Trigonal LiCr11O17 from first principles

The starting structure is that of NaAl11O17 (R3m), with Al replaced by Cr, and Na replaced by Li.

VASP relaxed the atoms and the lattice in PBE+U, with PBE PAW potentials (Li_sv, O, Cr_pv), a 520 eV cutoff, Gaussian smearing of 0.05 eV, U = 3.7 eV on Cr d and 5×5×5 k-points along the computed cell's own vectors. r2SCAN was run once at that geometry, with no U, from the same starting spins. Its potential for Cr has the 3p shell in the core. The spins are collinear and spin–orbit coupling is left out, so no moment has an orbital part. An atom's moment is the part within a sphere round it, so the atoms' moments needn't add up to the cell's. In a test, such moments on V to Ni lay typically 0.2 to 0.4 μB from measured ordered moments. In a test, a search of spin orders like the one below ended with antiparallel spins for three in four known antiferromagnets, and with parallel ones for seven in eight ferromagnets.

Computing times, on virtual CPUs of a shared Intel Xeon server
Method | k-points | Work | Runs | Total CPU time
PBE+U (VASP) | 5×5×5 | 1 cell of 29 atoms, relaxed | 10 | 26 h
r2SCAN (VASP) | 5×5×5 | 1 cell of 29 atoms, fixed geometry | 1 | 3.3 h
A total includes any relaxation, mostly from another method's geometry, and further runs for band edges, spin states, other properties or references, whose cells and meshes can differ.

A machine-learned potential finds that the relaxed structure, once disturbed, distorts and gains about 8 meV per atom or more. The atoms moved far, or the cell changed much in shape, as it relaxed. So its bonds may not be those of the starting structure. In a metal, r2SCAN tends to overstate moments. The PBE+U formation energy is against the pure elements, each relaxed by the same method but with no U on Cr. It includes the fitted corrections of Wang et al. (2021) that the Materials Project uses: −0.687 eV for each O and −1.999 eV for each Cr. In a test on known compounds, such values lay typically 0.05 eV per atom from measured enthalpies, and over 0.18 in one case of ten. It doesn't show whether the crystal is stable against other compounds.

The crystal is trigonal (R3m). Its 29-atom cell in JSON:
{"lattice_angstrom": [[-5.9436, 0.0, 0.0], [2.9718, -5.1473, 0.0], [2.9718, 1.7158, 12.254]], "species": ["Li", "O", "O", "O", "O", "O", "O", "O", "O", "O", "O", "O", "O", "O", "O", "O", "O", "O", "Cr", "Cr", "Cr", "Cr", "Cr", "Cr", "Cr", "Cr", "Cr", "Cr", "Cr"], "fractional": [[0.5957, 0.7978, 0.3935], [0.5875, 0.2938, 0.8813], [0.1922, 0.0961, 0.2883], [0.0836, 0.8134, 0.897], [0.3787, 0.1893, 0.1082], [0.693, 0.6082, 0.3012], [0.8103, 0.4052, 0.7114], [0.693, 0.0848, 0.3012], [0.007, 0.5035, 0.5104], [0.9189, 0.7296, 0.1082], [0.0836, 0.2702, 0.897], [0.3063, 0.9011, 0.7114], [0.2164, 0.6082, 0.3012], [0.3063, 0.4052, 0.7114], [0.6268, 0.8134, 0.897], [0.9189, 0.1893, 0.1082], [0.4144, 0.7072, 0.1216], [0.8096, 0.9048, 0.7145], [0.1922, 0.0961, 0.7927], [0.0014, 0.0007, 0.002], [0.6966, 0.6005, 0.7927], [0.6966, 0.0961, 0.7927], [0.9052, 0.4526, 0.3579], [0.1025, 0.5513, 0.6538], [0.6985, 0.3493, 0.0478], [0.302, 0.651, 0.953], [0.3052, 0.9046, 0.2098], [0.3052, 0.4006, 0.2098], [0.8092, 0.9046, 0.2098]]}

Spin moments in μB, in the same order of atoms:
PBE+U: 0.00 −0.02 −0.04 −0.08 −0.08 −0.06 −0.07 −0.06 −0.12 −0.08 −0.08 −0.07 −0.06 −0.07 −0.08 −0.08 −0.02 −0.05 2.99 3.03 2.99 2.99 2.88 2.33 3.39 3.38 3.00 3.00 3.00
r2SCAN: 0.00 0.02 0.00 −0.05 −0.04 −0.03 −0.03 −0.03 −0.09 −0.04 −0.05 −0.03 −0.03 −0.03 −0.05 −0.04 0.03 0.00 2.93 2.99 2.93 2.93 2.81 2.26 3.36 3.36 2.95 2.95 2.95

Net spin moment of the 29-atom cell: PBE+U gives 33.00 μB, r2SCAN gives 33.01 μB
Formation energy: PBE+U gives −2.164 eV/atom
Volume: PBE+U gives 12.93 Å³ per atom

In PBE+U the state given has parallel spins, and no gap or one of under 0.1 eV. Its spins started with sizes of 4 μB on Cr. The crystal was first relaxed from a start with parallel spins, and two other patterns of signs were then tried at that geometry. The first state is the one given. The nearest other had antiparallel spins that don't cancel, with a net moment of 2.10 μB for this cell, and lay 17 meV per atom of Cr above it. An order that wasn't tried may lie lower. The relaxation kept the symmetry of the atoms and their starting spins. Any distortions of under 0.02 Å were then averaged out.